Relaxed structures: Y4Ir7Ge6

One point defect at a time was put into Y4Ir7Ge6: Ir vacancy (4-fold site); Y-on-Ir antisite (4-fold site); Ir interstitial. The perfect cell has 34 atoms. Its lattice was held, and the atoms relaxed.

A neutral Ir vacancy (4-fold site) in Y4Ir7Ge6 (Im-3m), 34-atom cell, relaxed in r2SCAN:
{"group": "P-4m2", "cell": {"a": 8.359, "c": 8.359}, "sites": [["Ge", "2g", 0, 0.5, 0.5674], ["Ge", "2g", 0, 0.5, 0.9292], ["Ge", "4j", 0, 0.1755, 0.2466], ["Ge", "4k", 0.3195, 0.5, 0.2516], ["Ir", "1a", 0, 0, 0], ["Ir", "1b", 0.5, 0.5, 0], ["Ir", "1c", 0.5, 0.5, 0.5], ["Ir", "2g", 0, 0.5, 0.2451], ["Ir", "4j", 0, 0.2475, 0.7492], ["Ir", "4k", 0.2482, 0.5, 0.748], ["Y", "4h", 0.2516, 0.2516, 0], ["Y", "4i", 0.2465, 0.2465, 0.5]]}

A neutral Ir vacancy (4-fold site) in Y4Ir7Ge6 (Im-3m), 34-atom cell, relaxed in PBEsol:
{"group": "P-4m2", "cell": {"a": 8.303, "c": 8.303}, "sites": [["Ge", "2g", 0, 0.5, 0.5654], ["Ge", "2g", 0, 0.5, 0.9317], ["Ge", "4j", 0, 0.1773, 0.2476], ["Ge", "4k", 0.3173, 0.5, 0.2516], ["Ir", "1a", 0, 0, 0], ["Ir", "1b", 0.5, 0.5, 0], ["Ir", "1c", 0.5, 0.5, 0.5], ["Ir", "2g", 0, 0.5, 0.246], ["Ir", "4j", 0, 0.248, 0.7497], ["Ir", "4k", 0.2483, 0.5, 0.7478], ["Y", "4h", 0.2516, 0.2516, 0], ["Y", "4i", 0.2466, 0.2466, 0.5]]}

A neutral Y-on-Ir antisite (4-fold site) in Y4Ir7Ge6 (Im-3m), 34-atom cell, relaxed in r2SCAN:
{"group": "P-4m2", "cell": {"a": 8.359, "c": 8.359}, "sites": [["Ge", "2g", 0, 0.5, 0.5672], ["Ge", "2g", 0, 0.5, 0.9261], ["Ge", "4j", 0, 0.1948, 0.2326], ["Ge", "4k", 0.3212, 0.5, 0.2454], ["Ir", "1a", 0, 0, 0], ["Ir", "1b", 0.5, 0.5, 0], ["Ir", "1c", 0.5, 0.5, 0.5], ["Ir", "2g", 0, 0.5, 0.2366], ["Ir", "4j", 0, 0.2436, 0.7437], ["Ir", "4k", 0.2472, 0.5, 0.7506], ["Y", "1d", 0, 0, 0.5], ["Y", "4h", 0.2522, 0.2522, 0], ["Y", "4i", 0.2608, 0.2608, 0.5]]}

A neutral Y-on-Ir antisite (4-fold site) in Y4Ir7Ge6 (Im-3m), 34-atom cell, relaxed in PBEsol:
{"group": "P-4m2", "cell": {"a": 8.303, "c": 8.303}, "sites": [["Ge", "2g", 0, 0.5, 0.565], ["Ge", "2g", 0, 0.5, 0.9287], ["Ge", "4j", 0, 0.1957, 0.2333], ["Ge", "4k", 0.3186, 0.5, 0.2458], ["Ir", "1a", 0, 0, 0], ["Ir", "1b", 0.5, 0.5, 0], ["Ir", "1c", 0.5, 0.5, 0.5], ["Ir", "2g", 0, 0.5, 0.2394], ["Ir", "4j", 0, 0.2441, 0.7447], ["Ir", "4k", 0.2476, 0.5, 0.7503], ["Y", "1d", 0, 0, 0.5], ["Y", "4h", 0.2521, 0.2521, 0], ["Y", "4i", 0.26, 0.26, 0.5]]}

A neutral Ir interstitial in Y4Ir7Ge6 (Im-3m), 34-atom cell, relaxed in r2SCAN:
35
Lattice="-8.3592 0 0 0 -8.3592 0 0 0 8.3592" pbc="T T T"
Ge -4.243 -4.243 1.482
Y -6.475 -6.475 1.679
Y -2.108 -6.262 2.034
Ir -0.057 -4.162 2.021
Y -6.262 -2.108 2.034
Ir -4.162 -0.057 2.021
Y -2.172 -2.172 2.079
Ge -0.051 -0.051 2.556
Ir -5.667 -5.667 3.967
Ir -6.318 -8.336 4.105
Ir -8.336 -6.318 4.105
Ge -1.47 -4.168 4.139
Ir -3.884 -3.884 4.118
Ir -0.011 -1.997 4.118
Ge -4.168 -1.47 4.139
Ir -1.997 -0.011 4.118
Ge -3.98 -7.149 4.177
Ge -7.149 -3.98 4.177
Ge -0.027 -0.027 5.663
Y -2.074 -6.284 6.245
Y -6.284 -2.074 6.245
Y -2.139 -2.139 6.195
Ir -0.062 -4.149 6.254
Ir -4.149 -0.062 6.254
Y -6.4 -6.4 6.422
Ge -4.206 -4.206 6.758
Ir -4.171 -6.295 8.29
Ge -0.124 -5.613 8.294
Ir -6.295 -4.171 8.29
Ir -2.166 -4.176 8.306
Ge -0.056 -2.655 8.321
Ir -4.176 -2.166 8.306
Ge -5.613 -0.124 8.294
Ge -2.655 -0.056 8.321
Ir -0.014 -0.014 8.286

A neutral Ir interstitial in Y4Ir7Ge6 (Im-3m), 34-atom cell, relaxed in PBEsol:
35
Lattice="-8.3034 0 0 0 -8.3034 0 0 0 8.3034" pbc="T T T"
Ge -4.257 -4.257 1.506
Y -6.504 -6.504 1.554
Y -2.097 -6.205 2.035
Ir -0.019 -4.153 2.036
Y -6.205 -2.097 2.035
Ir -4.153 -0.019 2.036
Y -2.193 -2.193 2.106
Ge -0.078 -0.078 2.511
Ir -5.656 -5.656 3.727
Ir -6.288 -8.276 4.059
Ir -8.276 -6.288 4.059
Ge -1.451 -4.169 4.135
Ir -3.864 -3.864 4.12
Ir -0.019 -1.999 4.087
Ge -4.169 -1.451 4.135
Ir -1.999 -0.019 4.087
Ge -3.921 -7.001 4.222
Ge -7.001 -3.921 4.222
Ge -0.023 -0.023 5.625
Y -2.027 -6.253 6.23
Ir -0.04 -4.113 6.224
Y -2.118 -2.118 6.158
Y -6.253 -2.027 6.23
Ir -4.113 -0.04 6.224
Y -6.329 -6.329 6.312
Ge -4.17 -4.17 6.701
Ir -4.139 -6.256 8.225
Ge -0.136 -5.578 8.226
Ir -6.256 -4.139 8.225
Ge -5.578 -0.136 8.226
Ir -0.015 -0.015 8.208
Ir -2.152 -4.14 8.264
Ge -0.065 -2.619 8.293
Ir -4.14 -2.152 8.264
Ge -2.619 -0.065 8.293
